Crystal record: Cs2RbSbF6 (I4/m)

Cs2RbSbF6 was modelled from Cs2RbRuF6 (I4/m) by replacing Ru by Sb.

Method
We optimised the atoms and lattice with plane-wave PBEsol in Quantum ESPRESSO, keeping the symmetry. We then ran the hybrid HSE06 (VASP) and r2SCAN (VASP) on the result. For comparison we relaxed it with the machine-learned potential PET-OMat-S.

Computing times, on virtual CPUs of a shared Intel Xeon server
Method | k-points | One run
PBEsol (Quantum ESPRESSO) | 6×6×6 | 2.8 min on 8 CPUs
r2SCAN (VASP) | 6×6×6 | not given
HSE06 (VASP) | 6×6×6 | not given
PET-OMat-S | n/a | under 1 s on 1 CPU
One run is the wall time to compute the 10-atom cell from scratch, at fixed geometry with those k-points, plus any analysis of its bands, orbitals and charges, which differs between methods. HSE06 (VASP) takes its exact exchange from every second k-point along each axis.

Spin-orbit coupling is left out of the properties listed below, though the crystal holds Sb.

Structure
{"space_group": "I4/m (No. 87)", "abc_angstrom": [6.726, 6.726, 9.809], "angles": [90, 90, 90], "sites": [["F", "4e", 0, 0, 0.2748], ["F", "8h", 0.2122, 0.3433, 0], ["Rb", "2a", 0, 0, 0], ["Sb", "2b", 0, 0, 0.5], ["Cs", "4d", 0, 0.5, 0.25]]}

Cs has 8 F at 3.03 to 3.37 Å; Rb has 6 F at 2.70 to 2.71 Å; Sb has 6 F at 2.20 to 2.21 Å.

Properties
Property | Method and value
Band gap (eV) | PBEsol gives 3.99, HSE06 gives 5.30, r2SCAN gives 4.44
Formation energy (eV/atom) | PBEsol gives −2.618
Volume per atom (Å³) | PBEsol gives 22.19, PET-OMat-S gives 23.60

In PBEsol the gap is indirect; the valence edge is mainly F p and Sb s.

Stability
At 0 K, PET-OMat-S finds a vibration that is very soft or unstable.